Relaxed structures: YCN

Films of YCN with (010) faces were cut to different thicknesses. Each has the bulk's composition, and bare surfaces. Indices refer to the conventional cell of the ordered crystal (C2/m). The in-plane lattice was held at the bulk's, and all atoms relaxed.

The (010) surface of YCN (C2/m), 3.7 Å film, relaxed in r2SCAN:
12
Lattice="6.9539 -0.0134 0 -0.4795 6.5139 0 0 0 14.8569" pbc="T T F"
C 3.048 0.453 6.293
C 3.427 6.048 6.293
N 6.314 2.673 6.51
N 0.16 3.828 6.51
Y 1.432 2.07 7.185
Y 5.042 4.43 7.185
Y 5.282 1.173 7.672
Y 1.192 5.327 7.672
N 0.4 0.571 8.346
N 6.074 5.93 8.346
C 3.667 2.791 8.564
C 2.808 3.71 8.564

The (010) surface of YCN (C2/m), 3.7 Å film, relaxed in PBEsol:
12
Lattice="6.8522 -0.0001 0 -0.4601 6.4781 0 0 0 14.8569" pbc="T T F"
C 3.005 0.478 6.317
C 3.387 6 6.317
N 6.239 2.682 6.489
N 0.153 3.796 6.489
Y 1.45 2.063 7.234
Y 4.942 4.415 7.234
Y 5.173 1.176 7.623
Y 1.22 5.302 7.623
N 0.383 0.557 8.368
N 6.009 5.921 8.368
C 3.617 2.761 8.54
C 2.775 3.717 8.54

The (010) surface of YCN (C2/m), 5.6 Å film, relaxed in r2SCAN:
18
Lattice="6.9539 -0.0134 0 -0.4795 6.5139 0 0 0 16.7138" pbc="T T F"
C 4.101 0.05 6.289
C 2.373 6.45 6.289
Y 1.242 1.783 6.629
Y 5.233 4.717 6.629
N 6.189 2.716 6.68
N 0.285 3.785 6.68
N 0.49 0.553 8.357
Y 5.228 1.441 8.357
C 2.796 2.797 8.357
C 3.678 3.704 8.357
Y 1.246 5.06 8.357
N 5.984 5.947 8.357
N 6.189 2.716 10.033
N 0.285 3.785 10.033
Y 1.242 1.783 10.084
Y 5.233 4.717 10.084
C 4.101 0.05 10.425
C 2.373 6.45 10.425

The (010) surface of YCN (C2/m), 5.6 Å film, relaxed in PBEsol:
18
Lattice="6.8522 -0.0001 0 -0.4601 6.4781 0 0 0 16.7138" pbc="T T F"
C 4.039 0.151 6.335
C 2.353 6.327 6.335
Y 1.28 1.753 6.663
N 6.122 2.735 6.704
N 0.27 3.743 6.704
Y 5.112 4.725 6.663
N 0.481 0.54 8.357
Y 5.118 1.463 8.357
C 2.75 2.769 8.357
C 3.642 3.709 8.357
Y 1.274 5.015 8.357
N 5.911 5.937 8.357
N 6.122 2.735 10.01
N 0.27 3.743 10.01
Y 1.28 1.753 10.051
Y 5.112 4.725 10.051
C 4.039 0.151 10.379
C 2.353 6.327 10.379

The (010) surface of YCN (C2/m), 7.4 Å film, relaxed in r2SCAN:
24
Lattice="6.9539 -0.0134 0 -0.4795 6.5139 0 0 0 18.5707" pbc="T T F"
C 4.101 0.043 6.291
C 2.374 6.458 6.291
N 6.212 2.715 6.65
N 0.263 3.786 6.65
Y 1.27 1.765 6.726
Y 5.205 4.736 6.726
Y 5.279 1.451 8.215
Y 1.195 5.049 8.215
C 2.804 2.797 8.338
C 3.671 3.703 8.338
N 0.521 0.536 8.428
N 5.953 5.964 8.428
N 6.193 2.707 10.143
N 0.282 3.793 10.143
C 3.91 0.446 10.232
C 2.564 6.054 10.232
Y 1.435 1.792 10.356
Y 5.04 4.708 10.356
Y 5.445 1.479 11.845
Y 1.03 5.022 11.845
N 0.503 0.529 11.921
N 5.972 5.972 11.921
C 2.613 3.201 12.279
C 3.861 3.3 12.279

The (010) surface of YCN (C2/m), 7.4 Å film, relaxed in PBEsol:
24
Lattice="6.8522 -0.0001 0 -0.4601 6.4781 0 0 0 18.5707" pbc="T T F"
C 4.049 0.098 6.32
C 2.343 6.38 6.32
N 6.133 2.729 6.678
N 0.259 3.749 6.678
Y 1.284 1.737 6.784
Y 5.108 4.741 6.784
Y 5.167 1.466 8.211
Y 1.225 5.012 8.211
N 0.508 0.522 8.448
C 2.773 2.766 8.367
C 3.619 3.712 8.367
N 5.884 5.956 8.448
N 6.114 2.717 10.123
N 0.278 3.761 10.123
C 3.849 0.473 10.204
C 2.543 6.005 10.204
Y 1.455 1.773 10.359
Y 4.937 4.705 10.359
Y 5.338 1.502 11.786
Y 1.054 4.976 11.786
N 0.489 0.509 11.893
N 5.903 5.968 11.893
C 2.573 3.141 12.251
C 3.819 3.337 12.251

The (010) surface of YCN (C2/m), 9.3 Å film, relaxed in r2SCAN:
30
Lattice="6.9539 -0.0134 0 -0.4795 6.5139 0 0 0 20.4277" pbc="T T F"
C 4.099 0.063 6.28
C 2.375 6.437 6.28
N 6.2 2.717 6.639
N 0.274 3.783 6.639
Y 1.261 1.766 6.652
Y 5.214 4.734 6.652
Y 5.269 1.474 8.262
C 2.799 2.8 8.294
C 3.675 3.7 8.294
Y 1.205 5.027 8.262
N 0.509 0.543 8.368
N 5.965 5.957 8.368
C 3.933 0.422 10.214
Y 1.303 1.737 10.214
N 6.148 2.711 10.214
N 0.326 3.789 10.214
Y 5.171 4.763 10.214
C 2.541 6.078 10.214
N 0.509 0.543 12.06
C 2.799 2.8 12.133
C 3.675 3.7 12.133
N 5.965 5.957 12.06
Y 5.269 1.474 12.165
Y 1.205 5.027 12.165
Y 1.261 1.766 13.776
N 6.2 2.717 13.788
N 0.274 3.783 13.788
Y 5.214 4.734 13.776
C 4.099 0.063 14.147
C 2.375 6.437 14.147

The (010) surface of YCN (C2/m), 9.3 Å film, relaxed in PBEsol:
30
Lattice="6.8522 -0.0001 0 -0.4601 6.4781 0 0 0 20.4277" pbc="T T F"
C 4.041 0.143 6.339
C 2.351 6.335 6.339
Y 1.283 1.736 6.708
N 6.122 2.734 6.671
N 0.27 3.744 6.671
Y 5.109 4.742 6.708
Y 5.168 1.496 8.283
C 2.768 2.769 8.321
C 3.624 3.709 8.321
Y 1.224 4.982 8.283
N 0.5 0.53 8.388
N 5.892 5.948 8.388
C 3.874 0.445 10.214
Y 1.32 1.72 10.214
N 6.075 2.721 10.214
N 0.317 3.757 10.214
Y 5.072 4.757 10.214
C 2.518 6.033 10.214
N 0.5 0.53 12.04
N 5.892 5.948 12.04
Y 5.168 1.496 12.145
C 2.768 2.769 12.107
C 3.624 3.709 12.107
Y 1.224 4.982 12.145
Y 1.283 1.736 13.72
Y 5.109 4.742 13.72
N 6.122 2.734 13.757
N 0.27 3.744 13.757
C 4.041 0.143 14.089
C 2.351 6.335 14.089
